Relaxed structures: Mo3Pt3Co2

Shear strain was applied to Mo3Pt3Co2 between [001] and [100]. The strain is the decrease of the right angle between them, in hundredths of a radian. Indices refer to the conventional cell of the ordered crystal (Pmm2). Only the atoms relaxed in the strained cells.

Mo3Pt3Co2 (Pmm2), +1.5% shear strain between [001] and [100], spin-polarized, relaxed in PBEsol (VASP):
{"group": "Pm", "cell": {"a": 2.689, "b": 4.432, "c": 9.4, "beta": 90.86}, "sites": [["Co", "1a", 0.5032, 0, 0.9159], ["Co", "1b", 0.9981, 0.5, 0.837], ["Mo", "1a", 0.4998, 0, 0.4233], ["Mo", "1b", 0.4994, 0.5, 0.0624], ["Mo", "1b", 0.994, 0.5, 0.3311], ["Pt", "1a", 0.0011, 0, 0.1591], ["Pt", "1a", 0.0035, 0, 0.6838], ["Pt", "1b", 0.501, 0.5, 0.5874]]}

Mo3Pt3Co2 (Pmm2), +3% shear strain between [001] and [100], spin-polarized, relaxed in PBEsol (VASP):
{"group": "Pm", "cell": {"a": 2.69, "b": 4.432, "c": 9.4, "beta": 91.72}, "sites": [["Co", "1a", 0.5065, 0, 0.9159], ["Co", "1b", 0.996, 0.5, 0.837], ["Mo", "1a", 0.4995, 0, 0.4234], ["Mo", "1b", 0.4987, 0.5, 0.0625], ["Mo", "1b", 0.9882, 0.5, 0.331], ["Pt", "1a", 0.0022, 0, 0.1591], ["Pt", "1a", 0.007, 0, 0.6837], ["Pt", "1b", 0.5019, 0.5, 0.5874]]}

Mo3Pt3Co2 (Pmm2), +4.5% shear strain between [001] and [100], spin-polarized, relaxed in PBEsol (VASP):
{"group": "Pm", "cell": {"a": 2.69, "b": 4.432, "c": 9.402, "beta": 92.58}, "sites": [["Co", "1a", 0.5098, 0, 0.9159], ["Co", "1b", 0.9941, 0.5, 0.837], ["Mo", "1a", 0.4989, 0, 0.4237], ["Mo", "1b", 0.4979, 0.5, 0.0625], ["Mo", "1b", 0.9824, 0.5, 0.3308], ["Pt", "1a", 0.0034, 0, 0.1592], ["Pt", "1a", 0.0105, 0, 0.6837], ["Pt", "1b", 0.503, 0.5, 0.5872]]}
